Relaxed structures: GaAl2N3

In GaAl2N3, a fraction x of the Ga atoms was replaced by In. Every composition used one cell of 12 atoms with 2 of these sites, and the atoms and the lattice relaxed.

InGaAl4N6 (Cm), relaxed in PBEsol (VASP):
{"group": "Cm", "cell": {"a": 16.678, "b": 3.182, "c": 5.138, "beta": 90.16}, "sites": [["Al", "2a", 0.0543, 0, 0.4987], ["Al", "2a", 0.1057, 0.5, 0.9981], ["Al", "2a", 0.3932, 0, 0.5002], ["Al", "2a", 0.4492, 0.5, 0.9982], ["Ga", "2a", 0.2182, 0.5, 0.5034], ["In", "2a", 0.2803, 0, 0.0002], ["N", "2a", 0.0553, 0, 0.8738], ["N", "2a", 0.1064, 0.5, 0.3727], ["N", "2a", 0.2094, 0.5, 0.8745], ["N", "2a", 0.2814, 0, 0.4167], ["N", "2a", 0.4015, 0, 0.8703], ["N", "2a", 0.4451, 0.5, 0.3733]]}

InAl2N3 (Cmc21), relaxed in PBEsol (VASP):
{"group": "Cmc2_1", "cell": {"a": 3.233, "b": 17.148, "c": 5.163}, "sites": [["Al", "4a", 0, 0.0497, 0.4979], ["Al", "4a", 0, 0.3965, 0.4981], ["In", "4a", 0, 0.2842, 0.9943], ["N", "4a", 0, 0.0549, 0.8717], ["N", "4a", 0, 0.2909, 0.4086], ["N", "4a", 0, 0.4039, 0.8694]]}
